Relaxed structures: InTiO3

In InTiO3, every In atom was replaced by Ga or La. Each began in the structure of InTiO3, and the atoms and the lattice relaxed within its symmetry.

LaTiO3 (Pm-3m), held on the lattice of InTiO3, relaxed in PBE (VASP):
{"group": "Pm-3m", "cell": {"a": 3.919}, "sites": [["La", "1b", 0.5, 0.5, 0.5], ["O", "3d", 0, 0, 0.5], ["Ti", "1a", 0, 0, 0]]}
